Computed properties of Mg2LaZnHg (Cmcm)

Mg2LaZnHg was derived from Mg2LaZn2 (I4/mmm) by replacing 50% of the Zn by Hg in an ordered pattern.

The geometry is from PBEsol (our DFT code, 420 eV cutoff) under symmetry constraints. Values from the hybrid HSE06 (our DFT code), the machine-learned potential PET-OMat-S and r2SCAN (our DFT code) follow a separate relaxation.

Computing times, on virtual CPUs of a shared AMD EPYC server
Method | k-points | One run
PBEsol (our DFT code) | 5×5×5 | 44 s on 1 CPU
r2SCAN (our DFT code) | 5×5×5 | 39 s on 1 CPU
HSE06 (our DFT code) | 5×5×5 | 53 s on 6 CPUs
PET-OMat-S | n/a | under 1 s on 1 CPU
One run is the wall time to compute the 10-atom cell from scratch, at fixed geometry with those k-points, plus any analysis of its bands, orbitals and charges, which differs between methods.

HSE06 tends to make a metal's bands too wide and its moments too large, so a GGA is often nearer to measurement. The density of states is a broadened average over interpolated bands, and can be 20% or more from the value at the Fermi level itself.

The crystal is orthorhombic (Cmcm). Its primitive cell in POSCAR format:
Mg2LaZnHg
1.0
2.8057 -5.5138 0
0 0 -6.2024
5.4619 2.7793 3.1012
Mg Zn Hg La
4 2 2 2
Direct
0.25 0.9961 0.5
0.75 0.5039 0.5
0.25 0.5039 0.5
0.75 0.9961 0.5
0.5 0.8907 0.7814
0 0.6093 0.2186
0 0.3954 0.7909
0.5 0.1046 0.2091
0 0.9996 0.9991
0.5 0.5004 0.0009

Method | Formation energy (eV/atom) | Volume per atom (Å³) | Density of states within 0.4 eV of E_F (states/eV per atom)
PBEsol | −0.316 | 23.52 | 0.75
HSE06 | −0.349 | 24.51 | 0.61
PET-OMat-S | −0.305 | 24.47 | n/a
r2SCAN | −0.345 | 24.14 | 0.70

It has no band gap in PBEsol. It has none in HSE06 either.

At 0 K, PBEsol finds it unstable against strain, though vdW-DF3-opt2 in the program Quantum ESPRESSO finds no imaginary vibration at the zone centre.